Crystal record: CuZnSn4O10 (Amm2)

This crystal was derived from MgZnSn4O10 (Amm2; itself made from MgSn2O5 by substitution) by replacing Mg by Cu.

The geometry is from r2SCAN (VASP, 520 eV cutoff) under symmetry constraints. Single-point runs followed with local-orbital PBEsol+U (SIESTA; U = 5.5 eV on Cu 3d). Values from PBEsol (VASP) follow a separate relaxation.

Computing times, on virtual CPUs of a shared Intel Xeon server
Method | k-points | One run
r2SCAN (VASP) | 3×8×8 | not given
PBEsol (VASP) | 3×8×8 | not given
PBEsol+U (SIESTA) | 3×8×8 | 4 min on 4 CPUs
revTPSS (VASP) | 3×8×8 | not given
One run is the wall time to compute the 16-atom cell from scratch, at fixed geometry with those k-points, plus any analysis of its bands, orbitals and charges, which differs between methods.

The spins were started parallel, and another order may lie lower.

data_CuZnSn4O10
_symmetry_space_group_name_H-M 'Amm2'
_symmetry_Int_Tables_number 38
_cell_length_a 10.193
_cell_length_b 3.979
_cell_length_c 10.344
_cell_angle_alpha 90
_cell_angle_beta 90
_cell_angle_gamma 90
loop_
_atom_site_label
_atom_site_fract_x
_atom_site_fract_y
_atom_site_fract_z
O1 0.5 0 0.7798
O2 0 0 0.2267
O3 0.3127 0 0.3055
O4 0.1888 0 0.6925
O5 0.1378 0 0.9495
O6 0.3656 0 0.0517
Cu1 0.5 0 0.1775
Zn1 0 0 0.8171
Sn1 0.1839 0 0.1382
Sn2 0.3192 0 0.8622

At 0 K, the machine-learned potential MACE-MPA-0 finds it unstable, with imaginary vibration at the zone centre (down to 34i cm⁻¹).

Band gap (eV): r2SCAN gives 1.02, PBEsol gives 0.28, PBEsol+U gives 1.10
Formation energy (eV/atom): r2SCAN gives −1.623, PBEsol gives −1.492
Spin moment per atom (μB): r2SCAN gives 0.06, PBEsol gives 0.06, PBEsol+U gives 0.06
Volume per atom (Å³): r2SCAN gives 13.11, PBEsol gives 13.16

In r2SCAN the valence edge is mainly Cu d and O p; the conduction edge is mainly Sn s and O s.